Relaxed structures: MgCd3O4

Films of MgCd3O4 with (010) faces were cut to different thicknesses. Each has the bulk's composition, and bare surfaces. Indices refer to the conventional cell of the ordered crystal (Cm). The in-plane lattice was held at the bulk's, and all atoms relaxed.

The (010) surface of MgCd3O4 (Cm), 5.3 Å film, relaxed in PBE:
24
Lattice="11.4112 -0.0001 0 -0.0356 6.1816 0 0 0 16.5451" pbc="T T F"
O 3.479 5.03 6.386
O 0.689 0.984 6.522
O 9.446 5.16 6.486
Cd 2.785 0.848 6.642
Cd 8.433 0.796 6.614
O 6.348 1.124 6.635
Cd 5.555 5.315 6.674
Mg 11.318 5.411 6.748
O 3.731 2.023 8.273
O 9.244 2.028 8.273
Mg 5.753 2.102 8.273
Cd 0.031 2.17 8.273
O 6.374 4.005 8.273
Cd 2.836 4.052 8.273
Cd 8.622 4.115 8.273
O 0.593 4.346 8.273
Mg 11.318 5.411 9.797
Cd 2.785 0.848 9.903
Cd 8.433 0.796 9.931
O 6.348 1.124 9.91
Cd 5.555 5.315 9.871
O 0.689 0.984 10.024
O 9.446 5.16 10.059
O 3.479 5.03 10.159

The (010) surface of MgCd3O4 (Cm), 7.1 Å film, relaxed in PBE:
32
Lattice="11.4112 -0.0001 0 -0.0356 6.1816 0 0 0 18.3177" pbc="T T F"
O 3.453 5.049 6.291
O 0.698 0.961 6.546
O 9.454 5.167 6.472
Cd 8.424 0.785 6.682
Cd 2.805 0.862 6.685
O 6.345 1.09 6.69
Cd 5.513 5.292 6.71
Mg 11.311 5.411 6.828
Cd 0.038 2.148 8.23
Cd 2.804 4.074 8.151
Cd 8.594 4.102 8.168
O 9.245 2.02 8.32
O 3.71 2.059 8.266
Mg 5.725 2.11 8.253
O 6.369 4.007 8.259
O 0.568 4.314 8.311
O 6.292 1.223 10.006
O 3.522 5.111 9.997
O 0.681 0.916 10.059
Cd 2.906 1.012 10.15
O 9.398 5.149 10.052
Mg 0.001 5.201 10.065
Cd 5.726 5.239 10.087
Cd 8.528 0.983 10.166
Mg 5.623 2.32 11.489
Cd 11.236 2.201 11.608
Cd 2.701 3.876 11.636
Cd 8.493 3.953 11.633
O 0.621 4.181 11.627
O 3.767 2.077 11.846
O 6.386 4.052 11.771
O 9.176 1.958 12.026

The (010) surface of MgCd3O4 (Cm), 8.9 Å film, relaxed in PBE:
40
Lattice="11.4112 -0.0001 0 -0.0356 6.1816 0 0 0 20.0903" pbc="T T F"
O 3.44 5.042 6.317
O 0.699 0.961 6.541
O 9.46 5.159 6.454
Cd 8.408 0.765 6.616
Cd 2.802 0.871 6.648
O 6.329 1.066 6.719
Cd 5.502 5.268 6.719
Mg 11.312 5.411 6.832
O 9.234 2.03 8.222
Cd 0.025 2.145 8.238
O 3.71 2.072 8.236
Cd 2.798 4.092 8.199
Cd 8.61 4.122 8.19
Mg 5.725 2.084 8.301
O 6.375 3.979 8.263
O 0.562 4.317 8.333
O 0.669 0.947 10.045
Cd 2.894 1.038 10.045
Cd 8.517 1.017 10.045
O 6.259 1.187 10.045
O 3.522 5.111 10.045
Mg -0.023 5.221 10.045
Cd 5.748 5.179 10.045
O 9.371 5.163 10.045
Mg 5.725 2.084 11.79
O 6.375 3.979 11.827
O 0.562 4.317 11.757
O 9.234 2.03 11.868
Cd 0.025 2.145 11.853
O 3.71 2.072 11.854
Cd 2.798 4.092 11.891
Cd 8.61 4.122 11.9
Mg 11.312 5.411 13.258
Cd 2.802 0.871 13.442
O 6.329 1.066 13.371
Cd 5.502 5.268 13.371
Cd 8.408 0.765 13.474
O 0.699 0.961 13.55
O 9.46 5.159 13.636
O 3.44 5.042 13.773
